Relaxed structures: TaW2Mo3C3

One point defect at a time was put into TaW2Mo3C3: C vacancy (next to 4 Mo, 1 Ta and 1 W); C vacancy (next to 2 Mo, 2 Ta and 2 W); Mo vacancy (site 2 of 3). The perfect cell has 27 atoms. Its lattice was held, and the atoms relaxed.

TaW2Mo3C3 (Cm), relaxed in PBEsol (VASP):
{"group": "Cm", "cell": {"a": 10.715, "b": 3.047, "c": 7.061, "beta": 102.03}, "sites": [["C", "2a", 0.0006, 0.5, 0.5], ["C", "2a", 0.1676, 0, 0.8311], ["C", "2a", 0.334, 0.5, 0.1668], ["Mo", "2a", 0.3063, 0, 0.3628], ["Mo", "2a", 0.3623, 0, 0.9735], ["Mo", "2a", 0.4707, 0.5, 0.6916], ["Ta", "2a", 0.1357, 0.5, 0.0303], ["W", "2a", 0.0274, 0, 0.3068], ["W", "2a", 0.1953, 0.5, 0.637]]}

A neutral C vacancy (next to 4 Mo, 1 Ta and 1 W) in TaW2Mo3C3 (Cm), 27-atom cell, relaxed in PBEsol (VASP):
26
Lattice="5.3573 -4.5701 -0.0234 -5.3573 -4.5701 0.0234 1.4408 0 -6.9121" pbc="T T T"
Mo 2.866 -7.655 -6.737
Mo 2.852 -4.57 -6.735
Mo 2.866 -1.485 -6.737
C 4.738 -4.57 -5.751
C -0.608 -6.093 -5.744
C -0.608 -3.047 -5.744
Mo 1.316 -6.1 -4.796
Mo 1.316 -3.04 -4.796
Mo -4.047 -4.57 -4.748
W 4.178 -6.097 -4.406
W -1.172 -4.57 -4.403
W 4.178 -3.043 -4.406
C 0.73 -4.57 -3.465
C 0.725 -7.631 -3.442
C 0.725 -1.51 -3.442
Mo -2.743 -6.072 -2.498
Mo 2.612 -4.57 -2.515
Mo -2.743 -3.068 -2.498
W 0.164 -6.103 -2.125
W 5.538 -4.57 -2.103
W 0.164 -3.037 -2.125
C 2.017 -6.124 -1.161
C 2.017 -3.016 -1.161
Ta -1.425 -7.612 -0.202
Ta -1.442 -4.57 -0.235
Ta -1.425 -1.528 -0.202

A neutral C vacancy (next to 2 Mo, 2 Ta and 2 W) in TaW2Mo3C3 (Cm), 27-atom cell, relaxed in PBEsol (VASP):
26
Lattice="5.3573 -4.5701 -0.0234 -5.3573 -4.5701 0.0234 1.4408 0 -6.9121" pbc="T T T"
Mo 2.889 -7.609 -6.736
Mo 2.911 -4.57 -6.697
Mo 2.889 -1.531 -6.736
C -0.601 -6.105 -5.733
C -0.601 -3.035 -5.733
Mo 1.298 -6.105 -4.775
Mo -4.04 -4.57 -4.784
Mo 1.298 -3.035 -4.775
W 4.16 -6.059 -4.438
W -1.181 -4.57 -4.391
W 4.16 -3.081 -4.438
C 0.701 -7.631 -3.478
C 0.701 -1.509 -3.478
C 0.702 -4.57 -3.447
Mo -2.746 -6.102 -2.503
Mo 2.591 -4.57 -2.506
Mo -2.746 -3.038 -2.503
W 5.516 -4.57 -2.165
W 0.14 -6.106 -2.117
W 0.14 -3.034 -2.117
C 2.018 -6.086 -1.154
C 2.018 -3.054 -1.154
C -3.324 -4.57 -1.144
Ta -1.406 -7.651 -0.178
Ta -1.39 -4.57 -0.197
Ta -1.406 -1.49 -0.178

A neutral Mo vacancy (site 2 of 3) in TaW2Mo3C3 (Cm), 27-atom cell, relaxed in PBEsol (VASP):
26
Lattice="5.3573 -4.5701 -0.0234 -5.3573 -4.5701 0.0234 1.4408 0 -6.9121" pbc="T T T"
Mo 2.844 -4.57 -6.756
Mo 2.883 -7.582 -6.747
Mo 2.883 -1.558 -6.747
C -0.603 -6.095 -5.724
C 4.746 -4.57 -5.741
C -0.603 -3.045 -5.724
Mo 1.298 -6.11 -4.769
Mo 1.298 -3.03 -4.769
W 4.188 -6.075 -4.394
W -1.146 -4.57 -4.373
W 4.188 -3.065 -4.394
C 0.739 -7.652 -3.5
C 0.711 -4.57 -3.475
C 0.739 -1.488 -3.5
Mo -2.784 -6.105 -2.5
Mo 2.597 -4.57 -2.52
Mo -2.784 -3.035 -2.5
W 5.505 -4.57 -2.199
W 0.163 -6.077 -2.114
W 0.163 -3.064 -2.114
C 2.033 -6.106 -1.151
C 2.033 -3.034 -1.151
C -3.353 -4.57 -1.14
Ta -1.409 -7.637 -0.176
Ta -1.423 -4.57 -0.204
Ta -1.409 -1.503 -0.176
